Relaxed structures: Hf6AgSb2

The outermost plane of Hf on both faces of a (10-10) film of Hf6AgSb2 was replaced by Sc, Ti or Zr. The film has 18 atoms in its cell. They relaxed, at the in-plane lattice that an earlier step gave it.

A (10-10) film of Hf6AgSb2, about 13 Å thick (on the ordered crystal's own axes), relaxed in PBEsol:
18
Lattice="3.6843 0 0 0 7.6834 0 0 0 25.017" pbc="T T F"
Hf 0 2.197 6.773
Sb 1.842 7.575 6.912
Hf 1.842 4.71 7.358
Hf 1.842 1.902 9.158
Ag 0 3.938 9.183
Hf 0 6.984 9.191
Hf 1.842 4.875 10.897
Sb 1.842 0.049 11.402
Hf 0 2.347 11.861
Hf 0 6.188 13.156
Sb 1.842 3.891 13.615
Hf 1.842 1.033 14.12
Ag 0 0.096 15.833
Hf 0 3.142 15.826
Hf 1.842 5.744 15.859
Hf 1.842 0.868 17.659
Sb 1.842 3.733 18.105
Hf 0 6.038 18.244

A (10-10) film of Hf6AgSb2, about 13 Å thick (on the ordered crystal's own axes), relaxed in r2SCAN:
18
Lattice="3.6843 0 0 0 7.6834 0 0 0 25.017" pbc="T T F"
Hf 0 2.179 6.668
Sb 1.842 7.564 6.846
Hf 1.842 4.68 7.228
Hf 1.842 1.914 9.118
Ag 0 3.958 9.111
Hf 0 7.005 9.153
Hf 1.842 4.867 10.871
Sb 1.842 0.056 11.388
Hf 0 2.352 11.859
Hf 0 6.194 13.158
Sb 1.842 3.898 13.629
Hf 1.842 1.025 14.146
Ag 0 0.116 15.906
Hf 0 3.163 15.864
Hf 1.842 5.756 15.899
Hf 1.842 0.838 17.789
Sb 1.842 3.723 18.171
Hf 0 6.021 18.349

A (10-10) film of Hf6AgSb2, about 13 Å thick (on the ordered crystal's own axes), with Sc for the outermost Hf, relaxed in PBEsol:
18
Lattice="3.6843 0 0 0 7.6834 0 0 0 24.4697" pbc="T T F"
Sc 0 2.184 6.403
Sb 1.842 7.6 6.681
Hf 1.842 4.817 7.172
Hf 1.842 1.898 8.895
Ag 0 3.893 8.893
Hf 0 6.97 8.933
Hf 1.842 4.854 10.616
Sb 1.842 0.034 11.136
Hf 0 2.325 11.59
Hf 0 6.166 12.88
Sb 1.842 3.875 13.334
Hf 1.842 1.013 13.854
Hf 0 3.129 15.537
Ag 0 0.051 15.577
Hf 1.842 5.74 15.574
Hf 1.842 0.976 17.298
Sb 1.842 3.758 17.789
Sc 0 6.026 18.067

A (10-10) film of Hf6AgSb2, about 13 Å thick (on the ordered crystal's own axes), with Sc for the outermost Hf, relaxed in r2SCAN:
18
Lattice="3.6843 0 0 0 7.6834 0 0 0 24.4697" pbc="T T F"
Sc 0 2.195 6.299
Sb 1.842 7.605 6.615
Hf 1.842 4.807 7.058
Ag 0 3.901 8.838
Hf 1.842 1.904 8.854
Hf 0 6.976 8.885
Hf 1.842 4.838 10.596
Sb 1.842 0.029 11.116
Hf 0 2.321 11.587
Hf 0 6.162 12.882
Sb 1.842 3.871 13.353
Hf 1.842 0.996 13.874
Ag 0 0.059 15.632
Hf 0 3.134 15.585
Hf 1.842 5.746 15.615
Hf 1.842 0.966 17.412
Sb 1.842 3.764 17.855
Sc 0 6.037 18.17

A (10-10) film of Hf6AgSb2, about 13 Å thick (on the ordered crystal's own axes), with Ti for the outermost Hf, spin-polarized, relaxed in PBEsol:
18
Lattice="3.6843 0 0 0 7.6834 0 0 0 24.4697" pbc="T T F"
Ti 0 2.135 6.685
Sb 1.842 7.626 6.653
Hf 1.842 4.764 7.161
Hf 1.842 1.902 8.888
Ag 0 3.921 8.909
Hf 0 6.975 8.931
Hf 1.842 4.875 10.62
Sb 1.842 0.042 11.133
Hf 0 2.335 11.591
Hf 0 6.176 12.878
Sb 1.842 3.883 13.337
Hf 1.842 1.033 13.849
Hf 0 3.134 15.539
Ag 0 0.08 15.561
Hf 1.842 5.744 15.581
Hf 1.842 0.922 17.308
Sb 1.842 3.785 17.816
Ti 0 5.977 17.785

A (10-10) film of Hf6AgSb2, about 13 Å thick (on the ordered crystal's own axes), with Ti for the outermost Hf, spin-polarized, relaxed in r2SCAN:
18
Lattice="3.6843 0 0 0 7.6834 0 0 0 24.4697" pbc="T T F"
Ti 0 2.14 6.575
Sb 1.842 7.615 6.578
Hf 1.842 4.768 7.082
Hf 1.842 1.9 8.823
Ag 0 3.923 8.862
Hf 0 6.976 8.889
Hf 1.842 4.862 10.607
Sb 1.842 0.049 11.106
Hf 0 2.341 11.594
Hf 0 6.183 12.876
Sb 1.842 3.89 13.363
Hf 1.842 1.02 13.863
Ag 0 0.082 15.608
Hf 0 3.134 15.58
Hf 1.842 5.742 15.647
Hf 1.842 0.926 17.388
Sb 1.842 3.774 17.891
Ti 0 5.982 17.895

A (10-10) film of Hf6AgSb2, about 13 Å thick (on the ordered crystal's own axes), with Zr for the outermost Hf, relaxed in PBEsol:
18
Lattice="3.6843 0 0 0 7.6834 0 0 0 24.4697" pbc="T T F"
Zr 0 2.19 6.446
Sb 1.842 7.577 6.653
Hf 1.842 4.723 7.095
Hf 1.842 1.905 8.88
Ag 0 3.935 8.904
Hf 0 6.981 8.923
Hf 1.842 4.873 10.625
Sb 1.842 0.047 11.126
Hf 0 2.345 11.586
Hf 0 6.186 12.884
Sb 1.842 3.889 13.344
Hf 1.842 1.031 13.845
Hf 0 3.139 15.547
Ag 0 0.093 15.566
Hf 1.842 5.747 15.59
Hf 1.842 0.881 17.375
Sb 1.842 3.735 17.817
Zr 0 6.032 18.024

A (10-10) film of Hf6AgSb2, about 13 Å thick (on the ordered crystal's own axes), with Zr for the outermost Hf, relaxed in r2SCAN:
18
Lattice="3.6843 0 0 0 7.6834 0 0 0 24.4697" pbc="T T F"
Zr 0 2.18 6.328
Sb 1.842 7.567 6.59
Hf 1.842 4.697 6.962
Hf 1.842 1.916 8.839
Ag 0 3.955 8.832
Hf 0 6.999 8.885
Hf 1.842 4.862 10.6
Sb 1.842 0.051 11.112
Hf 0 2.347 11.581
Hf 0 6.189 12.889
Sb 1.842 3.893 13.357
Hf 1.842 1.02 13.87
Ag 0 0.113 15.637
Hf 0 3.158 15.584
Hf 1.842 5.758 15.631
Hf 1.842 0.856 17.507
Sb 1.842 3.725 17.88
Zr 0 6.022 18.141
